Relaxed structures: Au2AgIn2

Biaxial strain was applied to Au2AgIn2 in the (0001) plane. Positive strain is tensile. The atoms and the rest of the lattice relaxed, so that the only stress is the imposed one.

Au2AgIn2 (P3m1), unstable to distortion according to a learned potential, relaxed in LDA (VASP):
{"group": "P3m1", "cell": {"a": 2.982, "c": 25.161}, "sites": [["Ag", "1b", "1/3", "2/3", 0.772], ["Ag", "1b", "1/3", "2/3", 0.9496], ["Au", "1b", "1/3", "2/3", 0.1285], ["Au", "1c", "2/3", "1/3", 0.0376], ["Au", "1c", "2/3", "1/3", 0.4503], ["Au", "1c", "2/3", "1/3", 0.8611], ["In", "1b", "1/3", "2/3", 0.3514], ["In", "1b", "1/3", "2/3", 0.5492], ["In", "1c", "2/3", "1/3", 0.2242], ["In", "1c", "2/3", "1/3", 0.6762]]}

Au2AgIn2 (P3m1), +1.5% biaxial strain in the (0001) plane, relaxed in PBE+D3(BJ) (GPAW):
{"group": "P3m1", "cell": {"a": 3.091, "c": 24.77}, "sites": [["Ag", "1b", "1/3", "2/3", 0.7691], ["Ag", "1b", "1/3", "2/3", 0.9502], ["Au", "1b", "1/3", "2/3", 0.132], ["Au", "1c", "2/3", "1/3", 0.0398], ["Au", "1c", "2/3", "1/3", 0.4498], ["Au", "1c", "2/3", "1/3", 0.86], ["In", "1b", "1/3", "2/3", 0.3505], ["In", "1b", "1/3", "2/3", 0.5493], ["In", "1c", "2/3", "1/3", 0.2279], ["In", "1c", "2/3", "1/3", 0.6714]]}

Au2AgIn2 (P3m1), +3% biaxial strain in the (0001) plane, relaxed in PBE+D3(BJ) (GPAW):
{"group": "P3m1", "cell": {"a": 3.136, "c": 24.128}, "sites": [["Ag", "1b", "1/3", "2/3", 0.7671], ["Ag", "1b", "1/3", "2/3", 0.9495], ["Au", "1b", "1/3", "2/3", 0.1326], ["Au", "1c", "2/3", "1/3", 0.0399], ["Au", "1c", "2/3", "1/3", 0.4515], ["Au", "1c", "2/3", "1/3", 0.8587], ["In", "1b", "1/3", "2/3", 0.3522], ["In", "1b", "1/3", "2/3", 0.5506], ["In", "1c", "2/3", "1/3", 0.2286], ["In", "1c", "2/3", "1/3", 0.6693]]}

Au2AgIn2 (P3m1), +4.5% biaxial strain in the (0001) plane, relaxed in PBE+D3(BJ) (GPAW):
{"group": "P3m1", "cell": {"a": 3.182, "c": 23.221}, "sites": [["Ag", "1b", "1/3", "2/3", 0.7633], ["Ag", "1b", "1/3", "2/3", 0.9498], ["Au", "1b", "1/3", "2/3", 0.137], ["Au", "1c", "2/3", "1/3", 0.0422], ["Au", "1c", "2/3", "1/3", 0.4512], ["Au", "1c", "2/3", "1/3", 0.8567], ["In", "1b", "1/3", "2/3", 0.352], ["In", "1b", "1/3", "2/3", 0.5497], ["In", "1c", "2/3", "1/3", 0.2342], ["In", "1c", "2/3", "1/3", 0.6638]]}

Au2AgIn2 (P3m1), +4.5% biaxial strain in the (0001) plane, relaxed in LDA (VASP):
{"group": "P3m1", "cell": {"a": 3.116, "c": 23.404}, "sites": [["Ag", "1b", "1/3", "2/3", 0.7681], ["Ag", "1b", "1/3", "2/3", 0.9498], ["Au", "1b", "1/3", "2/3", 0.1321], ["Au", "1c", "2/3", "1/3", 0.04], ["Au", "1c", "2/3", "1/3", 0.4508], ["Au", "1c", "2/3", "1/3", 0.8592], ["In", "1b", "1/3", "2/3", 0.3518], ["In", "1b", "1/3", "2/3", 0.5497], ["In", "1c", "2/3", "1/3", 0.2277], ["In", "1c", "2/3", "1/3", 0.6707]]}

Au2AgIn2 (P3m1), +4.5% biaxial strain in the (0001) plane, other dimensions held, relaxed in PBE+D3(BJ) (GPAW):
{"group": "P3m1", "cell": {"a": 3.182, "c": 25.168}, "sites": [["Ag", "1b", "1/3", "2/3", 0.7743], ["Ag", "1b", "1/3", "2/3", 0.951], ["Au", "1b", "1/3", "2/3", 0.1277], ["Au", "1c", "2/3", "1/3", 0.0383], ["Au", "1c", "2/3", "1/3", 0.4493], ["Au", "1c", "2/3", "1/3", 0.8631], ["In", "1b", "1/3", "2/3", 0.3514], ["In", "1b", "1/3", "2/3", 0.5471], ["In", "1c", "2/3", "1/3", 0.2215], ["In", "1c", "2/3", "1/3", 0.6763]]}
